Ti6CoAg (I4/mmm)

Ti6CoAg was built from Ti6CoCu (I4/mmm) by replacing Cu by Ag.

Our DFT code relaxed the cell in r2SCAN, with our DFT code's soft PAW datasets, plane waves to 500 eV, Gaussian smearing of 0.1 eV. That geometry also served for LDA (GPAW). A copy was also relaxed with the hybrid HSE06 (our DFT code) and PBEsol (our DFT code).

Computing times, on virtual CPUs of a shared AMD EPYC server
Method | k-points | One run
r2SCAN (our DFT code) | 10×10×10 | 87 s on 1 CPU
PBEsol (our DFT code) | 10×10×10 | 46 s on 1 CPU
LDA (GPAW) | 10×10×10 | not given
r2SCAN-L (VASP) | 10×10×10 | not given
r2SCAN+rVV10 (our DFT code) | 10×10×10 | 53 s on 1 CPU
HSE06 (our DFT code) | 8×8×8 | 44 s on 8 CPUs
One run is the wall time to compute the 8-atom cell from scratch, at fixed geometry with those k-points, plus any analysis of its bands, orbitals and charges, which differs between methods.

The properties listed below are for a state with no moment on Co. HSE06 tends to make a metal's bands too wide and its moments too large, so a GGA is often nearer to measurement. The density of states is a broadened average over interpolated bands, and can be 20% or more from the value at the Fermi level itself.

Formation energy (eV/atom): r2SCAN gives 0.008, HSE06 gives 0.080, PBEsol gives −0.051
Volume per atom (Å³): r2SCAN gives 15.96, HSE06 gives 15.98, PBEsol gives 15.49
Bulk modulus (GPa): r2SCAN gives 131, HSE06 gives 137, PBEsol gives 135
Density of states at E_F (states/eV per atom): r2SCAN gives 1.05, HSE06 gives 0.55, PBEsol gives 1.09, LDA gives 1.14
Shear modulus (GPa): r2SCAN gives 51, HSE06 gives 57, PBEsol gives 51
Debye temperature from elasticity (K): r2SCAN gives 389, HSE06 gives 411, PBEsol gives 388
Highest phonon at Γ (cm⁻¹): HSE06 gives 293, PBEsol gives 297

It has no band gap in r2SCAN, and the states at the Fermi level are mainly Ti d. It has none in HSE06 either. The machine-learned potential SevenNet-l3i5 has no result, as it relaxes the crystal to another structure. The force field EAM has no result, as it relaxes the crystal to another structure.

At 0 K, PBEsol finds no imaginary vibration at the zone centre.

The crystal is tetragonal, I4/mmm (No. 139), with a = 4.286 Å, c = 13.899 Å. Its sites are Ti 4e (0, 0, 0.2489), 8g (0, 1/2, 0.1179); Co 2a (0, 0, 0); Ag 2b (0, 0, 1/2).